Relaxed structures: In2GaAlAs4

In In2GaAlAs4, one Ga atom in 5 was replaced by Si, Sn or Pb. All runs used one cell of 40 atoms, in which the atoms and the lattice relaxed.

In2GaAlAs4 (I-42m), relaxed in r2SCAN+rVV10:
{"group": "I-42m", "cell": {"a": 5.852, "c": 11.775}, "sites": [["Al", "2b", 0, 0, 0.5], ["As", "8i", 0.25, 0.25, 0.3854], ["Ga", "2a", 0, 0, 0], ["In", "4d", 0, 0.5, 0.25]]}

Si substituting for Ga in In2GaAlAs4 (I-42m), 1 in 5, relaxed in r2SCAN:
{"group": "I-4", "cell": {"a": 13.151, "c": 11.852}, "sites": [["Al", "2b", 0, 0, 0.5], ["Al", "8g", 0.1011, 0.7009, 0.9976], ["As", "8g", 0.0487, 0.8541, 0.1118], ["As", "8g", 0.0494, 0.3506, 0.8863], ["As", "8g", 0.0495, 0.8501, 0.6139], ["As", "8g", 0.0525, 0.3501, 0.3841], ["As", "8g", 0.2483, 0.7504, 0.3842], ["Ga", "8g", 0.0982, 0.6995, 0.4991], ["In", "2c", 0, 0.5, 0.25], ["In", "2d", 0, 0.5, 0.75], ["In", "8g", 0.098, 0.201, 0.7509], ["In", "8g", 0.1017, 0.1988, 0.2501], ["Si", "2a", 0, 0, 0]]}

Si substituting for Ga in In2GaAlAs4 (I-42m), 1 in 5, relaxed in PBEsol:
{"group": "I-4", "cell": {"a": 13.128, "c": 11.801}, "sites": [["Al", "2b", 0, 0, 0.5], ["Al", "8g", 0.1014, 0.701, 0.9975], ["As", "8g", 0.0487, 0.8541, 0.1119], ["As", "8g", 0.0495, 0.8499, 0.614], ["As", "8g", 0.0496, 0.3508, 0.8864], ["As", "8g", 0.0524, 0.35, 0.3838], ["As", "8g", 0.2477, 0.7505, 0.3839], ["Ga", "8g", 0.0979, 0.6994, 0.499], ["In", "2c", 0, 0.5, 0.25], ["In", "2d", 0, 0.5, 0.75], ["In", "8g", 0.0978, 0.2009, 0.7512], ["In", "8g", 0.1017, 0.1986, 0.2499], ["Si", "2a", 0, 0, 0]]}

Si substituting for Ga in In2GaAlAs4 (I-42m), 1 in 5, relaxed in r2SCAN+rVV10:
{"group": "I-4", "cell": {"a": 13.103, "c": 11.807}, "sites": [["Al", "2b", 0, 0, 0.5], ["Al", "8g", 0.1012, 0.701, 0.9976], ["As", "8g", 0.0488, 0.854, 0.1118], ["As", "8g", 0.0495, 0.85, 0.6139], ["As", "8g", 0.0495, 0.3507, 0.8864], ["As", "8g", 0.0524, 0.3501, 0.3841], ["As", "8g", 0.2481, 0.7503, 0.3842], ["Ga", "8g", 0.0981, 0.6994, 0.4991], ["In", "2c", 0, 0.5, 0.25], ["In", "2d", 0, 0.5, 0.75], ["In", "8g", 0.0981, 0.201, 0.7509], ["In", "8g", 0.1016, 0.1987, 0.2501], ["Si", "2a", 0, 0, 0]]}

Sn substituting for Ga in In2GaAlAs4 (I-42m), 1 in 5, relaxed in r2SCAN:
{"group": "I-4", "cell": {"a": 13.237, "c": 11.883}, "sites": [["Al", "2b", 0, 0, 0.5], ["Al", "8g", 0.0992, 0.6962, 0.9992], ["As", "8g", 0.0483, 0.3509, 0.3865], ["As", "8g", 0.05, 0.8505, 0.6141], ["As", "8g", 0.0507, 0.35, 0.8846], ["As", "8g", 0.0532, 0.8395, 0.1236], ["As", "8g", 0.2476, 0.7505, 0.8868], ["Ga", "8g", 0.1013, 0.7006, 0.5002], ["In", "2c", 0, 0.5, 0.25], ["In", "2d", 0, 0.5, 0.75], ["In", "8g", 0.1002, 0.2031, 0.7464], ["In", "8g", 0.1026, 0.2019, 0.2536], ["Sn", "2a", 0, 0, 0]]}

Sn substituting for Ga in In2GaAlAs4 (I-42m), 1 in 5, relaxed in PBEsol:
{"group": "I-4", "cell": {"a": 13.198, "c": 11.853}, "sites": [["Al", "2b", 0, 0, 0.5], ["Al", "8g", 0.0997, 0.6968, 0.9983], ["As", "8g", 0.0489, 0.3508, 0.3858], ["As", "8g", 0.0499, 0.8501, 0.6138], ["As", "8g", 0.0507, 0.3504, 0.8849], ["As", "8g", 0.0528, 0.8409, 0.1232], ["As", "8g", 0.2488, 0.7505, 0.8863], ["Ga", "8g", 0.1005, 0.7003, 0.4999], ["In", "2c", 0, 0.5, 0.25], ["In", "2d", 0, 0.5, 0.75], ["In", "8g", 0.0994, 0.2034, 0.7468], ["In", "8g", 0.1031, 0.2014, 0.2536], ["Sn", "2a", 0, 0, 0]]}

Sn substituting for Ga in In2GaAlAs4 (I-42m), 1 in 5, relaxed in r2SCAN+rVV10:
{"group": "I-4", "cell": {"a": 13.186, "c": 11.83}, "sites": [["Al", "2b", 0, 0, 0.5], ["Al", "8g", 0.0991, 0.696, 0.9992], ["As", "8g", 0.048, 0.3508, 0.3866], ["As", "8g", 0.05, 0.8504, 0.6141], ["As", "8g", 0.0509, 0.35, 0.8845], ["As", "8g", 0.0532, 0.8393, 0.1238], ["As", "8g", 0.2475, 0.7506, 0.887], ["Ga", "8g", 0.1014, 0.7007, 0.5002], ["In", "2c", 0, 0.5, 0.25], ["In", "2d", 0, 0.5, 0.75], ["In", "8g", 0.1002, 0.2031, 0.7463], ["In", "8g", 0.1027, 0.202, 0.2537], ["Sn", "2a", 0, 0, 0]]}

Pb substituting for Ga in In2GaAlAs4 (I-42m), 1 in 5, spin-polarized, relaxed in r2SCAN:
{"group": "I-4", "cell": {"a": 13.249, "c": 11.896}, "sites": [["Al", "2b", 0, 0, 0.5], ["Al", "8g", 0.0985, 0.6947, 0.9999], ["As", "8g", 0.0466, 0.351, 0.3875], ["As", "8g", 0.0502, 0.8506, 0.6143], ["As", "8g", 0.0512, 0.3497, 0.884], ["As", "8g", 0.055, 0.8337, 0.1282], ["As", "8g", 0.2462, 0.751, 0.888], ["Ga", "8g", 0.1024, 0.701, 0.5006], ["In", "2c", 0, 0.5, 0.25], ["In", "2d", 0, 0.5, 0.75], ["In", "8g", 0.1012, 0.2036, 0.745], ["In", "8g", 0.1027, 0.203, 0.2545], ["Pb", "2a", 0, 0, 0]]}

Pb substituting for Ga in In2GaAlAs4 (I-42m), 1 in 5, spin-polarized, relaxed in PBEsol:
{"group": "I-4", "cell": {"a": 13.222, "c": 11.849}, "sites": [["Al", "2b", 0, 0, 0.5], ["Al", "8g", 0.0984, 0.6949, 0.9996], ["As", "8g", 0.0467, 0.3511, 0.3871], ["As", "8g", 0.05, 0.8503, 0.6143], ["As", "8g", 0.0515, 0.3499, 0.8838], ["As", "8g", 0.0547, 0.8345, 0.1282], ["As", "8g", 0.2465, 0.7512, 0.8878], ["Ga", "8g", 0.1022, 0.701, 0.5005], ["In", "2c", 0, 0.5, 0.25], ["In", "2d", 0, 0.5, 0.75], ["In", "8g", 0.1011, 0.2037, 0.745], ["In", "8g", 0.1029, 0.2028, 0.2546], ["Pb", "2a", 0, 0, 0]]}

Pb substituting for Ga in In2GaAlAs4 (I-42m), 1 in 5, spin-polarized, relaxed in r2SCAN+rVV10:
{"group": "I-4", "cell": {"a": 13.198, "c": 11.848}, "sites": [["Al", "2b", 0, 0, 0.5], ["Al", "8g", 0.0983, 0.6947, 0.9999], ["As", "8g", 0.0464, 0.351, 0.3876], ["As", "8g", 0.0502, 0.8505, 0.6142], ["As", "8g", 0.0514, 0.3497, 0.884], ["As", "8g", 0.0549, 0.8338, 0.1283], ["As", "8g", 0.2462, 0.751, 0.8881], ["Ga", "8g", 0.1025, 0.7011, 0.5006], ["In", "2c", 0, 0.5, 0.25], ["In", "2d", 0, 0.5, 0.75], ["In", "8g", 0.1011, 0.2035, 0.7449], ["In", "8g", 0.1028, 0.2031, 0.2545], ["Pb", "2a", 0, 0, 0]]}
